Relaxed structures: MgLaPd4In2

In MgLaPd4In2, every La atom was replaced by Sm, Gd or Lu. Each began in the structure of MgLaPd4In2, and the atoms and the lattice relaxed within its symmetry.

MgLaPd4In2 (R-3m), relaxed in PBEsol (VASP):
{"group": "R-3m", "cell": {"a": 4.546, "c": 25.447}, "sites": [["In", "6c", 0, 0, 0.2402], ["La", "3a", 0, 0, 0], ["Mg", "3b", 0, 0, 0.5], ["Pd", "6c", 0, 0, 0.1293], ["Pd", "6c", 0, 0, 0.3977]]}

MgGdPd4In2 (R-3m), spin-polarized, relaxed in r2SCAN (VASP):
{"group": "R-3m", "cell": {"a": 4.675, "c": 23.051}, "sites": [["Gd", "3a", 0, 0, 0], ["In", "6c", 0, 0, 0.2472], ["Mg", "3b", 0, 0, 0.5], ["Pd", "6c", 0, 0, 0.1268], ["Pd", "6c", 0, 0, 0.3833]]}
